Relaxed structures: NbV4In

One point defect at a time was put into NbV4In: V-on-Nb antisite; In vacancy. The perfect cell has 24 atoms. Its lattice was held, and the atoms relaxed.

NbV4In (F-43m), relaxed in r2SCAN (our DFT code):
{"group": "F-43m", "cell": {"a": 7.172}, "sites": [["In", "4d", 0.25, 0.25, 0.75], ["Nb", "4a", 0, 0, 0], ["V", "16e", 0.1284, 0.1284, 0.3716]]}

NbV4In (F-43m), relaxed in PBEsol (our DFT code):
{"group": "F-43m", "cell": {"a": 7.112}, "sites": [["In", "4d", 0.25, 0.25, 0.75], ["Nb", "4a", 0, 0, 0], ["V", "16e", 0.1281, 0.1281, 0.3719]]}

NbV4In (F-43m), relaxed in r2SCAN-L (VASP):
{"group": "F-43m", "cell": {"a": 7.196}, "sites": [["In", "4d", 0.25, 0.25, 0.75], ["Nb", "4a", 0, 0, 0], ["V", "16e", 0.1279, 0.1279, 0.3721]]}

A neutral V-on-Nb antisite in NbV4In (F-43m), 24-atom cell, relaxed in r2SCAN (our DFT code):
{"group": "P-43m", "cell": {"a": 7.172}, "sites": [["In", "4e", 0.2489, 0.2489, 0.7511], ["Nb", "3c", 0, 0.5, 0.5], ["V", "1a", 0, 0, 0], ["V", "4e", 0.3704, 0.3704, 0.3704], ["V", "12i", 0.1269, 0.1269, 0.3697]]}

A neutral V-on-Nb antisite in NbV4In (F-43m), 24-atom cell, relaxed in PBEsol (our DFT code):
{"group": "P-43m", "cell": {"a": 7.112}, "sites": [["In", "4e", 0.2489, 0.2489, 0.7511], ["Nb", "3c", 0, 0.5, 0.5], ["V", "1a", 0, 0, 0], ["V", "4e", 0.371, 0.371, 0.371], ["V", "12i", 0.1267, 0.1267, 0.37]]}

A neutral V-on-Nb antisite in NbV4In (F-43m), 24-atom cell, relaxed in r2SCAN-L (VASP):
{"group": "P-43m", "cell": {"a": 7.196}, "sites": [["In", "4e", 0.2489, 0.2489, 0.7511], ["Nb", "3c", 0, 0.5, 0.5], ["V", "1a", 0, 0, 0], ["V", "4e", 0.3711, 0.3711, 0.3711], ["V", "12i", 0.1267, 0.1267, 0.3705]]}

A neutral In vacancy in NbV4In (F-43m), 24-atom cell, relaxed in r2SCAN (our DFT code):
{"group": "P-43m", "cell": {"a": 7.172}, "sites": [["In", "3d", 0, 0, 0.5], ["Nb", "4e", 0.2486, 0.2486, 0.7514], ["V", "4e", 0.1216, 0.1216, 0.1216], ["V", "12i", 0.123, 0.3803, 0.3803]]}

A neutral In vacancy in NbV4In (F-43m), 24-atom cell, relaxed in PBEsol (our DFT code):
{"group": "P-43m", "cell": {"a": 7.112}, "sites": [["In", "3d", 0, 0, 0.5], ["Nb", "4e", 0.2491, 0.2491, 0.7509], ["V", "4e", 0.122, 0.122, 0.122], ["V", "12i", 0.1231, 0.3795, 0.3795]]}

A neutral In vacancy in NbV4In (F-43m), 24-atom cell, relaxed in r2SCAN-L (VASP):
{"group": "P-43m", "cell": {"a": 7.196}, "sites": [["In", "3d", 0, 0, 0.5], ["Nb", "4e", 0.249, 0.249, 0.751], ["V", "4e", 0.122, 0.122, 0.122], ["V", "12i", 0.1228, 0.3793, 0.3793]]}
